Relaxed structures: InSeF

In InSeF, every In atom was replaced by Al, Sc, Ga or Y. Each began in the structure of InSeF, and the atoms and the lattice relaxed within its symmetry.

InSeF (C2/m), relaxed in rev-vdW-DF2 (VASP) (doubtful: two programs disagree under rev-vdW-DF2):
{"group": "C2/m", "cell": {"a": 12.125, "b": 3.902, "c": 5.979, "beta": 113.91}, "sites": [["F", "4i", 0.1813, 0, 0.8597], ["In", "4i", 0.2253, 0, 0.2447], ["Se", "4i", 0.0916, 0.5, 0.3155]]}

InSeF (C2/m), relaxed in SCAN+rVV10 (VASP):
{"group": "C2/m", "cell": {"a": 12.055, "b": 3.853, "c": 5.937, "beta": 113.63}, "sites": [["F", "4i", 0.1836, 0, 0.8628], ["In", "4i", 0.2267, 0, 0.2457], ["Se", "4i", 0.0931, 0.5, 0.3166]]}

InSeF (C2/m), relaxed in vdW-DF-cx (SIESTA):
{"group": "C2/m", "cell": {"a": 12.094, "b": 3.895, "c": 6.001, "beta": 113.84}, "sites": [["F", "4i", 0.1803, 0, 0.8575], ["In", "4i", 0.2255, 0, 0.2447], ["Se", "4i", 0.0909, 0.5, 0.3153]]}

AlSeF (C2/m), unstable to distortion according to a learned potential, relaxed in r2SCAN+D3(BJ) (VASP) (doubtful: two programs disagree under rev-vdW-DF2):
{"group": "C2/m", "cell": {"a": 12.664, "b": 3.704, "c": 5.241, "beta": 112.27}, "sites": [["Al", "4i", 0.2142, 0, 0.2405], ["F", "4i", 0.1814, 0, 0.8911], ["Se", "4i", 0.1133, 0.5, 0.3461]]}

AlSeF (C2/m), unstable to distortion according to a learned potential, relaxed in rev-vdW-DF2 (VASP) (doubtful: two programs disagree under rev-vdW-DF2):
{"group": "C2/m", "cell": {"a": 12.603, "b": 3.721, "c": 5.289, "beta": 112.51}, "sites": [["Al", "4i", 0.2144, 0, 0.2392], ["F", "4i", 0.1799, 0, 0.8874], ["Se", "4i", 0.1108, 0.5, 0.3437]]}

AlSeF (C2/m), unstable to distortion according to a learned potential, relaxed in SCAN+rVV10 (VASP):
{"group": "C2/m", "cell": {"a": 12.693, "b": 3.699, "c": 5.234, "beta": 112.18}, "sites": [["Al", "4i", 0.2148, 0, 0.2403], ["F", "4i", 0.1823, 0, 0.8905], ["Se", "4i", 0.1135, 0.5, 0.3456]]}

AlSeF (C2/m), unstable to distortion according to a learned potential, relaxed in vdW-DF-cx (SIESTA):
{"group": "C2/m", "cell": {"a": 12.456, "b": 3.648, "c": 5.32, "beta": 111.39}, "sites": [["Al", "4i", 0.2217, 0, 0.2403], ["F", "4i", 0.182, 0, 0.8787], ["Se", "4i", 0.109, 0.5, 0.3358]]}

ScSeF (C2/m), relaxed in r2SCAN+D3(BJ) (VASP) (doubtful: two programs disagree under rev-vdW-DF2):
{"group": "C2/m", "cell": {"a": 9.442, "b": 3.734, "c": 6.349, "beta": 107.47}, "sites": [["F", "4i", 0.1669, 0, 0.899], ["Sc", "4i", 0.2063, 0.5, 0.7501], ["Se", "4i", 0.0991, 0.5, 0.3135]]}

ScSeF (C2/m), relaxed in rev-vdW-DF2 (VASP) (doubtful: two programs disagree under rev-vdW-DF2):
{"group": "C2/m", "cell": {"a": 9.503, "b": 3.734, "c": 6.357, "beta": 107.29}, "sites": [["F", "4i", 0.1659, 0, 0.8977], ["Sc", "4i", 0.206, 0.5, 0.7494], ["Se", "4i", 0.0991, 0.5, 0.3138]]}

ScSeF (C2/m), relaxed in SCAN+rVV10 (VASP):
{"group": "C2/m", "cell": {"a": 9.445, "b": 3.739, "c": 6.359, "beta": 107.62}, "sites": [["F", "4i", 0.1678, 0, 0.8988], ["Sc", "4i", 0.2067, 0.5, 0.751], ["Se", "4i", 0.0989, 0.5, 0.3135]]}

ScSeF (C2/m), relaxed in vdW-DF-cx (SIESTA):
{"group": "C2/m", "cell": {"a": 9.513, "b": 3.729, "c": 6.32, "beta": 107.43}, "sites": [["F", "4i", 0.1654, 0, 0.8967], ["Sc", "4i", 0.2061, 0.5, 0.7484], ["Se", "4i", 0.0988, 0.5, 0.3111]]}

GaSeF (C2/m), unstable to distortion according to a learned potential, relaxed in r2SCAN+D3(BJ) (VASP) (doubtful: two programs disagree under rev-vdW-DF2):
{"group": "C2/m", "cell": {"a": 12.438, "b": 3.747, "c": 5.354, "beta": 113.48}, "sites": [["F", "4i", 0.1771, 0, 0.8752], ["Ga", "4i", 0.2127, 0, 0.2423], ["Se", "4i", 0.1082, 0.5, 0.3403]]}

GaSeF (C2/m), unstable to distortion according to a learned potential, relaxed in rev-vdW-DF2 (VASP) (doubtful: two programs disagree under rev-vdW-DF2):
{"group": "C2/m", "cell": {"a": 12.463, "b": 3.797, "c": 5.393, "beta": 114.21}, "sites": [["F", "4i", 0.1735, 0, 0.8723], ["Ga", "4i", 0.2097, 0, 0.2404], ["Se", "4i", 0.1059, 0.5, 0.3408]]}

GaSeF (C2/m), unstable to distortion according to a learned potential, relaxed in SCAN+rVV10 (VASP):
{"group": "C2/m", "cell": {"a": 12.49, "b": 3.751, "c": 5.337, "beta": 113.97}, "sites": [["F", "4i", 0.1773, 0, 0.8726], ["Ga", "4i", 0.2116, 0, 0.24], ["Se", "4i", 0.1081, 0.5, 0.3392]]}

GaSeF (C2/m), unstable to distortion according to a learned potential, relaxed in vdW-DF-cx (SIESTA):
{"group": "C2/m", "cell": {"a": 12.437, "b": 3.768, "c": 5.427, "beta": 113.34}, "sites": [["F", "4i", 0.1758, 0, 0.8692], ["Ga", "4i", 0.2146, 0, 0.2408], ["Se", "4i", 0.1054, 0.5, 0.3363]]}

YSeF (C2/m), relaxed in rev-vdW-DF2 (VASP):
{"group": "C2/m", "cell": {"a": 9.793, "b": 3.99, "c": 6.772, "beta": 107.06}, "sites": [["F", "4i", 0.1677, 0, 0.9031], ["Se", "4i", 0.1009, 0.5, 0.3125], ["Y", "4i", 0.2025, 0.5, 0.7492]]}

YSeF (C2/m), relaxed in SCAN+rVV10 (VASP):
{"group": "C2/m", "cell": {"a": 9.768, "b": 3.986, "c": 6.779, "beta": 107.56}, "sites": [["F", "4i", 0.1703, 0, 0.9028], ["Se", "4i", 0.0998, 0.5, 0.3114], ["Y", "4i", 0.2038, 0.5, 0.7499]]}

YSeF (C2/m), relaxed in vdW-DF-cx (SIESTA):
{"group": "C2/m", "cell": {"a": 9.749, "b": 3.979, "c": 6.721, "beta": 106.22}, "sites": [["F", "4i", 0.1643, 0, 0.906], ["Se", "4i", 0.1031, 0.5, 0.3125], ["Y", "4i", 0.1997, 0.5, 0.7492]]}

ScSeF (C2/m), held on the lattice of InSeF, relaxed in r2SCAN+D3(BJ) (VASP) (doubtful: two programs disagree under rev-vdW-DF2):
{"group": "C2/m", "cell": {"a": 12.086, "b": 3.854, "c": 5.956, "beta": 113.56}, "sites": [["F", "4i", 0.1909, 0, 0.8606], ["Sc", "4i", 0.2344, 0, 0.2361], ["Se", "4i", 0.1033, 0.5, 0.3204]]}

ScSeF (C2/m), held on the lattice of InSeF, relaxed in rev-vdW-DF2 (VASP) (doubtful: two programs disagree under rev-vdW-DF2):
{"group": "C2/m", "cell": {"a": 12.125, "b": 3.902, "c": 5.979, "beta": 113.91}, "sites": [["F", "4i", 0.1909, 0, 0.8606], ["Sc", "4i", 0.2327, 0, 0.2347], ["Se", "4i", 0.1034, 0.5, 0.3213]]}

ScSeF (C2/m), held on the lattice of InSeF, relaxed in SCAN+rVV10 (VASP):
{"group": "C2/m", "cell": {"a": 12.058, "b": 3.853, "c": 5.937, "beta": 113.59}, "sites": [["F", "4i", 0.1914, 0, 0.8603], ["Sc", "4i", 0.2339, 0, 0.2353], ["Se", "4i", 0.1028, 0.5, 0.3209]]}

ScSeF (C2/m), held on the lattice of InSeF, relaxed in vdW-DF-cx (SIESTA):
{"group": "C2/m", "cell": {"a": 12.084, "b": 3.895, "c": 6.002, "beta": 113.83}, "sites": [["F", "4i", 0.1901, 0, 0.862], ["Sc", "4i", 0.2332, 0, 0.2348], ["Se", "4i", 0.104, 0.5, 0.3217]]}
